Relaxed structures: Ba3ZnN2O

In Ba3ZnN2O, every Ba atom was replaced by Ca or Sr. Each began in the structure of Ba3ZnN2O, and the atoms and the lattice relaxed within its symmetry.

Ba3ZnN2O (P4/mmm), relaxed in WC (GPAW):
{"group": "P4/mmm", "cell": {"a": 4.072, "c": 9.14}, "sites": [["Ba", "1a", 0, 0, 0], ["Ba", "2h", 0.5, 0.5, 0.2825], ["N", "2g", 0, 0, 0.3004], ["O", "1c", 0.5, 0.5, 0], ["Zn", "1b", 0, 0, 0.5]]}

Ba3ZnN2O (P4/mmm), relaxed in revTPSS (VASP):
{"group": "P4/mmm", "cell": {"a": 4.09, "c": 9.177}, "sites": [["Ba", "1a", 0, 0, 0], ["Ba", "2h", 0.5, 0.5, 0.2822], ["N", "2g", 0, 0, 0.2992], ["O", "1c", 0.5, 0.5, 0], ["Zn", "1b", 0, 0, 0.5]]}

Ba3ZnN2O (P4/mmm), relaxed in TM (VASP):
{"group": "P4/mmm", "cell": {"a": 4.082, "c": 9.163}, "sites": [["Ba", "1a", 0, 0, 0], ["Ba", "2h", 0.5, 0.5, 0.2831], ["N", "2g", 0, 0, 0.2992], ["O", "1c", 0.5, 0.5, 0], ["Zn", "1b", 0, 0, 0.5]]}

Ba3ZnN2O (P4/mmm), relaxed in revM06 (VASP):
{"group": "P4/mmm", "cell": {"a": 4.117, "c": 9.254}, "sites": [["Ba", "1a", 0, 0, 0], ["Ba", "2h", 0.5, 0.5, 0.2804], ["N", "2g", 0, 0, 0.3012], ["O", "1c", 0.5, 0.5, 0], ["Zn", "1b", 0, 0, 0.5]]}

Ba3ZnN2O (P4/mmm), relaxed in LDA (SIESTA):
{"group": "P4/mmm", "cell": {"a": 4.012, "c": 9.091}, "sites": [["Ba", "1a", 0, 0, 0], ["Ba", "2h", 0.5, 0.5, 0.2825], ["N", "2g", 0, 0, 0.2998], ["O", "1c", 0.5, 0.5, 0], ["Zn", "1b", 0, 0, 0.5]]}

Ca3ZnN2O (P4/mmm), relaxed in PBEsol (Quantum ESPRESSO):
{"group": "P4/mmm", "cell": {"a": 3.5, "c": 8.549}, "sites": [["Ca", "1a", 0, 0, 0], ["Ca", "2h", 0.5, 0.5, 0.2658], ["N", "2g", 0, 0, 0.2866], ["O", "1c", 0.5, 0.5, 0], ["Zn", "1b", 0, 0, 0.5]]}

Ca3ZnN2O (P4/mmm), relaxed in WC (GPAW):
{"group": "P4/mmm", "cell": {"a": 3.507, "c": 8.567}, "sites": [["Ca", "1a", 0, 0, 0], ["Ca", "2h", 0.5, 0.5, 0.2661], ["N", "2g", 0, 0, 0.287], ["O", "1c", 0.5, 0.5, 0], ["Zn", "1b", 0, 0, 0.5]]}

Ca3ZnN2O (P4/mmm), relaxed in revTPSS (VASP):
{"group": "P4/mmm", "cell": {"a": 3.528, "c": 8.65}, "sites": [["Ca", "1a", 0, 0, 0], ["Ca", "2h", 0.5, 0.5, 0.2676], ["N", "2g", 0, 0, 0.2869], ["O", "1c", 0.5, 0.5, 0], ["Zn", "1b", 0, 0, 0.5]]}

Ca3ZnN2O (P4/mmm), relaxed in TM (VASP):
{"group": "P4/mmm", "cell": {"a": 3.524, "c": 8.628}, "sites": [["Ca", "1a", 0, 0, 0], ["Ca", "2h", 0.5, 0.5, 0.268], ["N", "2g", 0, 0, 0.2867], ["O", "1c", 0.5, 0.5, 0], ["Zn", "1b", 0, 0, 0.5]]}

Ca3ZnN2O (P4/mmm), relaxed in revM06 (VASP):
{"group": "P4/mmm", "cell": {"a": 3.541, "c": 8.709}, "sites": [["Ca", "1a", 0, 0, 0], ["Ca", "2h", 0.5, 0.5, 0.2648], ["N", "2g", 0, 0, 0.2889], ["O", "1c", 0.5, 0.5, 0], ["Zn", "1b", 0, 0, 0.5]]}

Ca3ZnN2O (P4/mmm), relaxed in LDA (SIESTA):
{"group": "P4/mmm", "cell": {"a": 3.457, "c": 8.506}, "sites": [["Ca", "1a", 0, 0, 0], ["Ca", "2h", 0.5, 0.5, 0.265], ["N", "2g", 0, 0, 0.2859], ["O", "1c", 0.5, 0.5, 0], ["Zn", "1b", 0, 0, 0.5]]}

Sr3ZnN2O (P4/mmm), relaxed in PBEsol (Quantum ESPRESSO) (doubtful: two programs disagree under PBEsol):
{"group": "P4/mmm", "cell": {"a": 3.769, "c": 8.846}, "sites": [["N", "2g", 0, 0, 0.2937], ["O", "1c", 0.5, 0.5, 0], ["Sr", "1a", 0, 0, 0], ["Sr", "2h", 0.5, 0.5, 0.2749], ["Zn", "1b", 0, 0, 0.5]]}

Sr3ZnN2O (P4/mmm), relaxed in WC (GPAW):
{"group": "P4/mmm", "cell": {"a": 3.776, "c": 8.867}, "sites": [["N", "2g", 0, 0, 0.2942], ["O", "1c", 0.5, 0.5, 0], ["Sr", "1a", 0, 0, 0], ["Sr", "2h", 0.5, 0.5, 0.2752], ["Zn", "1b", 0, 0, 0.5]]}

Sr3ZnN2O (P4/mmm), relaxed in revTPSS (VASP):
{"group": "P4/mmm", "cell": {"a": 3.804, "c": 8.94}, "sites": [["N", "2g", 0, 0, 0.2938], ["O", "1c", 0.5, 0.5, 0], ["Sr", "1a", 0, 0, 0], ["Sr", "2h", 0.5, 0.5, 0.2759], ["Zn", "1b", 0, 0, 0.5]]}

Sr3ZnN2O (P4/mmm), relaxed in TM (VASP):
{"group": "P4/mmm", "cell": {"a": 3.797, "c": 8.928}, "sites": [["N", "2g", 0, 0, 0.2938], ["O", "1c", 0.5, 0.5, 0], ["Sr", "1a", 0, 0, 0], ["Sr", "2h", 0.5, 0.5, 0.2768], ["Zn", "1b", 0, 0, 0.5]]}

Sr3ZnN2O (P4/mmm), relaxed in revM06 (VASP):
{"group": "P4/mmm", "cell": {"a": 3.809, "c": 9.008}, "sites": [["N", "2g", 0, 0, 0.296], ["O", "1c", 0.5, 0.5, 0], ["Sr", "1a", 0, 0, 0], ["Sr", "2h", 0.5, 0.5, 0.2737], ["Zn", "1b", 0, 0, 0.5]]}

Sr3ZnN2O (P4/mmm), relaxed in LDA (SIESTA):
{"group": "P4/mmm", "cell": {"a": 3.723, "c": 8.811}, "sites": [["N", "2g", 0, 0, 0.2934], ["O", "1c", 0.5, 0.5, 0], ["Sr", "1a", 0, 0, 0], ["Sr", "2h", 0.5, 0.5, 0.2745], ["Zn", "1b", 0, 0, 0.5]]}

Sr3ZnN2O (P4/mmm), held on the lattice of Ba3ZnN2O, relaxed in HSE06 (VASP):
{"group": "P4/mmm", "cell": {"a": 4.098, "c": 9.19}, "sites": [["N", "2g", 0, 0, 0.2954], ["O", "1c", 0.5, 0.5, 0], ["Sr", "1a", 0, 0, 0], ["Sr", "2h", 0.5, 0.5, 0.2682], ["Zn", "1b", 0, 0, 0.5]]}

Sr3ZnN2O (P4/mmm), held on the lattice of Ba3ZnN2O, relaxed in PBEsol (Quantum ESPRESSO):
{"group": "P4/mmm", "cell": {"a": 4.068, "c": 9.123}, "sites": [["N", "2g", 0, 0, 0.295], ["O", "1c", 0.5, 0.5, 0], ["Sr", "1a", 0, 0, 0], ["Sr", "2h", 0.5, 0.5, 0.2697], ["Zn", "1b", 0, 0, 0.5]]}

Sr3ZnN2O (P4/mmm), held on the lattice of Ba3ZnN2O, relaxed in WC (GPAW):
{"group": "P4/mmm", "cell": {"a": 4.072, "c": 9.138}, "sites": [["N", "2g", 0, 0, 0.2954], ["O", "1c", 0.5, 0.5, 0], ["Sr", "1a", 0, 0, 0], ["Sr", "2h", 0.5, 0.5, 0.2703], ["Zn", "1b", 0, 0, 0.5]]}

Sr3ZnN2O (P4/mmm), held on the lattice of Ba3ZnN2O, relaxed in revTPSS (VASP):
{"group": "P4/mmm", "cell": {"a": 4.09, "c": 9.176}, "sites": [["N", "2g", 0, 0, 0.2948], ["O", "1c", 0.5, 0.5, 0], ["Sr", "1a", 0, 0, 0], ["Sr", "2h", 0.5, 0.5, 0.2712], ["Zn", "1b", 0, 0, 0.5]]}

Sr3ZnN2O (P4/mmm), held on the lattice of Ba3ZnN2O, relaxed in TM (VASP):
{"group": "P4/mmm", "cell": {"a": 4.082, "c": 9.163}, "sites": [["N", "2g", 0, 0, 0.2947], ["O", "1c", 0.5, 0.5, 0], ["Sr", "1a", 0, 0, 0], ["Sr", "2h", 0.5, 0.5, 0.2723], ["Zn", "1b", 0, 0, 0.5]]}

Sr3ZnN2O (P4/mmm), held on the lattice of Ba3ZnN2O, relaxed in revM06 (VASP):
{"group": "P4/mmm", "cell": {"a": 4.112, "c": 9.254}, "sites": [["N", "2g", 0, 0, 0.2965], ["O", "1c", 0.5, 0.5, 0], ["Sr", "1a", 0, 0, 0], ["Sr", "2h", 0.5, 0.5, 0.2689], ["Zn", "1b", 0, 0, 0.5]]}

Sr3ZnN2O (P4/mmm), held on the lattice of Ba3ZnN2O, relaxed in LDA (SIESTA):
{"group": "P4/mmm", "cell": {"a": 4.012, "c": 9.09}, "sites": [["N", "2g", 0, 0, 0.2947], ["O", "1c", 0.5, 0.5, 0], ["Sr", "1a", 0, 0, 0], ["Sr", "2h", 0.5, 0.5, 0.2703], ["Zn", "1b", 0, 0, 0.5]]}
